Tetragonal Co4Pd4Pt5 from first principles

This crystal was modelled from Fe4Pd4Ni5 (I4/m) by replacing Ni by Pt, then replacing Fe by Co.

Method
We optimised the atoms and lattice with plane-wave PBEsol in VASP, keeping the symmetry. We then ran r2SCAN (Quantum ESPRESSO) and SCAN+rVV10 (VASP) on the result. For comparison we relaxed it with the machine-learned potential PET-OMat-S.

Computing times, on virtual CPUs of a shared Intel Xeon server
Method | k-points | One run
PBEsol (VASP) | 8×8×8 | not given
r2SCAN (Quantum ESPRESSO) | 8×8×8 | 59 min on 16 CPUs
SCAN+rVV10 (VASP) | 8×8×8 | not given
PET-OMat-S | n/a | under 1 s on 1 CPU
One run is the wall time to compute the 13-atom cell from scratch, at fixed geometry with those k-points, plus any analysis of its bands, orbitals and charges, which differs between methods.

SCAN+rVV10 is the meta-GGA SCAN with nonlocal correlation for dispersion forces. The density of states is a broadened average over interpolated bands, and can be 20% or more from the value at the Fermi level itself. The spins were started parallel, and another order may lie lower.

Properties
Property | Method and value
Spin moment per atom (μB) | PBEsol gives 0.83, r2SCAN gives 0.92, SCAN+rVV10 gives 0.82
Volume per atom (Å³) | PBEsol gives 13.64, PET-OMat-S gives 14.25
Bulk modulus (GPa) | PET-OMat-S gives 179
Density of states within 0.4 eV of E_F (states/eV per atom) | PBEsol gives 1.16, r2SCAN gives 0.79, SCAN+rVV10 gives 0.76

It has no band gap in PBEsol, and the states at the Fermi level are mainly Co d and Pt d. The force field EAM disagrees on the bulk modulus, giving 250 GPa.

Stability
At 0 K, PET-OMat-S finds no imaginary vibration in a supercell of 26 atoms.

Structure
data_Co4Pd4Pt5
_symmetry_space_group_name_H-M 'I4/m'
_symmetry_Int_Tables_number 87
_cell_length_a 9.677
_cell_length_b 9.677
_cell_length_c 3.788
_cell_angle_alpha 90
_cell_angle_beta 90
_cell_angle_gamma 90
loop_
_atom_site_label
_atom_site_fract_x
_atom_site_fract_y
_atom_site_fract_z
Co1 0.1587 0.2326 0
Pt1 0 0 0
Pt2 0.3067 0.4525 0
Pd1 0.3813 0.082 0